Relaxed structures: PdZn8

In PdZn8, one Zn atom in 24 (next to 2 Pd and 10 Zn) was replaced by Li, Mg or Ag. All runs used one cell of 27 atoms, in which the atoms and the lattice relaxed.

PdZn8 (I4/mmm), relaxed in r2SCAN+D3(BJ)-ATM:
{"group": "I4/mmm", "cell": {"a": 8.126, "c": 3.742}, "sites": [["Pd", "2a", 0, 0, 0], ["Zn", "8h", 0.1679, 0.1679, 0.5], ["Zn", "8i", 0, 0.3347, 0]]}

Li substituting for Zn (next to 2 Pd and 10 Zn) in PdZn8 (I4/mmm), 1 in 24, relaxed in r2SCAN:
{"group": "Fmm2", "cell": {"a": 11.265, "b": 11.523, "c": 11.537}, "sites": [["Li", "4a", 0, 0, 0.3346], ["Pd", "4a", 0, 0, 0.0006], ["Pd", "8d", 0.1684, 0, 0.5018], ["Zn", "4a", 0, 0, 0.6659], ["Zn", "8c", 0, 0.1666, 0.499], ["Zn", "8c", 0, 0.1668, 0.1673], ["Zn", "8c", 0, 0.1679, 0.8323], ["Zn", "8d", 0.165, 0, 0.169], ["Zn", "8d", 0.1684, 0, 0.8324], ["Zn", "16e", 0.1664, 0.1674, 0.6665], ["Zn", "16e", 0.1666, 0.1667, 0.3326], ["Zn", "16e", 0.1669, 0.1672, 0.9998]]}

Li substituting for Zn (next to 2 Pd and 10 Zn) in PdZn8 (I4/mmm), 1 in 24, relaxed in PBEsol:
{"group": "Fmm2", "cell": {"a": 11.216, "b": 11.461, "c": 11.489}, "sites": [["Li", "4a", 0, 0, 0.3344], ["Pd", "4a", 0, 0, 0.0007], ["Pd", "8d", 0.169, 0, 0.5018], ["Zn", "4a", 0, 0, 0.6656], ["Zn", "8c", 0, 0.1658, 0.4988], ["Zn", "8c", 0, 0.167, 0.1674], ["Zn", "8c", 0, 0.1678, 0.8321], ["Zn", "8d", 0.1649, 0, 0.169], ["Zn", "8d", 0.1679, 0, 0.8325], ["Zn", "16e", 0.1666, 0.1665, 0.3328], ["Zn", "16e", 0.1666, 0.1674, 0.9998], ["Zn", "16e", 0.1666, 0.1673, 0.6665]]}

Li substituting for Zn (next to 2 Pd and 10 Zn) in PdZn8 (I4/mmm), 1 in 24, relaxed in r2SCAN+D3(BJ)-ATM:
{"group": "Fmm2", "cell": {"a": 11.22, "b": 11.472, "c": 11.494}, "sites": [["Li", "4a", 0, 0, 0.3346], ["Pd", "4a", 0, 0, 0.0006], ["Pd", "8d", 0.1683, 0, 0.5017], ["Zn", "4a", 0, 0, 0.6661], ["Zn", "8c", 0, 0.1666, 0.499], ["Zn", "8c", 0, 0.1668, 0.1674], ["Zn", "8c", 0, 0.1679, 0.8321], ["Zn", "8d", 0.1649, 0, 0.1692], ["Zn", "8d", 0.1683, 0, 0.8323], ["Zn", "16e", 0.1664, 0.1667, 0.3325], ["Zn", "16e", 0.1665, 0.1674, 0.6666], ["Zn", "16e", 0.1669, 0.1674, 0.9997]]}

Mg substituting for Zn (next to 2 Pd and 10 Zn) in PdZn8 (I4/mmm), 1 in 24, relaxed in r2SCAN:
{"group": "Fmm2", "cell": {"a": 11.323, "b": 11.552, "c": 11.627}, "sites": [["Mg", "4a", 0, 0, 0.3375], ["Pd", "4a", 0, 0, 0.0006], ["Pd", "8d", 0.1678, 0, 0.5014], ["Zn", "4a", 0, 0, 0.6665], ["Zn", "8c", 0, 0.1673, 0.8325], ["Zn", "8c", 0, 0.1681, 0.1662], ["Zn", "8c", 0, 0.1715, 0.5025], ["Zn", "8d", 0.1677, 0, 0.8325], ["Zn", "8d", 0.1677, 0, 0.1663], ["Zn", "16e", 0.1664, 0.167, 0.6664], ["Zn", "16e", 0.1675, 0.1669, 0.9998], ["Zn", "16e", 0.1689, 0.1698, 0.332]]}

Mg substituting for Zn (next to 2 Pd and 10 Zn) in PdZn8 (I4/mmm), 1 in 24, relaxed in PBEsol:
{"group": "Fmm2", "cell": {"a": 11.277, "b": 11.51, "c": 11.568}, "sites": [["Mg", "4a", 0, 0, 0.3374], ["Pd", "4a", 0, 0, 0.0003], ["Pd", "8d", 0.168, 0, 0.5015], ["Zn", "4a", 0, 0, 0.6664], ["Zn", "8c", 0, 0.1672, 0.8324], ["Zn", "8c", 0, 0.1681, 0.1661], ["Zn", "8c", 0, 0.1711, 0.5026], ["Zn", "8d", 0.1676, 0, 0.1661], ["Zn", "8d", 0.1678, 0, 0.8326], ["Zn", "16e", 0.1665, 0.167, 0.6663], ["Zn", "16e", 0.1673, 0.1668, 0.9997], ["Zn", "16e", 0.1688, 0.1697, 0.3322]]}

Mg substituting for Zn (next to 2 Pd and 10 Zn) in PdZn8 (I4/mmm), 1 in 24, relaxed in r2SCAN+D3(BJ)-ATM:
{"group": "Fmm2", "cell": {"a": 11.276, "b": 11.509, "c": 11.572}, "sites": [["Mg", "4a", 0, 0, 0.3376], ["Pd", "4a", 0, 0, 0.0001], ["Pd", "8d", 0.1679, 0, 0.5015], ["Zn", "4a", 0, 0, 0.6666], ["Zn", "8c", 0, 0.1673, 0.8322], ["Zn", "8c", 0, 0.168, 0.1663], ["Zn", "8c", 0, 0.1715, 0.5026], ["Zn", "8d", 0.1674, 0, 0.1664], ["Zn", "8d", 0.1679, 0, 0.8322], ["Zn", "16e", 0.1665, 0.1671, 0.6664], ["Zn", "16e", 0.1674, 0.167, 0.9997], ["Zn", "16e", 0.1687, 0.1698, 0.3321]]}

Ag substituting for Zn (next to 2 Pd and 10 Zn) in PdZn8 (I4/mmm), 1 in 24, relaxed in r2SCAN:
{"group": "Fmm2", "cell": {"a": 11.354, "b": 11.547, "c": 11.565}, "sites": [["Ag", "4a", 0, 0, 0.3246], ["Pd", "4a", 0, 0, 0.0015], ["Pd", "8d", 0.1714, 0, 0.5042], ["Zn", "4a", 0, 0, 0.6669], ["Zn", "8c", 0, 0.1644, 0.499], ["Zn", "8c", 0, 0.1675, 0.8334], ["Zn", "8c", 0, 0.1716, 0.164], ["Zn", "8d", 0.1669, 0, 0.8335], ["Zn", "8d", 0.1686, 0, 0.1658], ["Zn", "16e", 0.1658, 0.1686, 0.0002], ["Zn", "16e", 0.1665, 0.1676, 0.6678], ["Zn", "16e", 0.1685, 0.168, 0.3338]]}

Ag substituting for Zn (next to 2 Pd and 10 Zn) in PdZn8 (I4/mmm), 1 in 24, relaxed in PBEsol:
{"group": "Fmm2", "cell": {"a": 11.3, "b": 11.49, "c": 11.513}, "sites": [["Ag", "4a", 0, 0, 0.3244], ["Pd", "4a", 0, 0, 0.0015], ["Pd", "8d", 0.1712, 0, 0.504], ["Zn", "4a", 0, 0, 0.6669], ["Zn", "8c", 0, 0.164, 0.4988], ["Zn", "8c", 0, 0.1673, 0.8334], ["Zn", "8c", 0, 0.1716, 0.164], ["Zn", "8d", 0.1668, 0, 0.8337], ["Zn", "8d", 0.1685, 0, 0.1658], ["Zn", "16e", 0.1657, 0.1686, 0.0002], ["Zn", "16e", 0.1665, 0.1675, 0.6678], ["Zn", "16e", 0.1684, 0.1679, 0.3339]]}

Ag substituting for Zn (next to 2 Pd and 10 Zn) in PdZn8 (I4/mmm), 1 in 24, relaxed in r2SCAN+D3(BJ)-ATM:
{"group": "Fmm2", "cell": {"a": 11.315, "b": 11.49, "c": 11.527}, "sites": [["Ag", "4a", 0, 0, 0.3245], ["Pd", "4a", 0, 0, 0.0014], ["Pd", "8d", 0.1712, 0, 0.504], ["Zn", "4a", 0, 0, 0.6671], ["Zn", "8c", 0, 0.1645, 0.4991], ["Zn", "8c", 0, 0.1676, 0.8333], ["Zn", "8c", 0, 0.1716, 0.1641], ["Zn", "8d", 0.1669, 0, 0.8334], ["Zn", "8d", 0.1686, 0, 0.1658], ["Zn", "16e", 0.1658, 0.1688, 0.0002], ["Zn", "16e", 0.1665, 0.1676, 0.6679], ["Zn", "16e", 0.1685, 0.168, 0.3337]]}
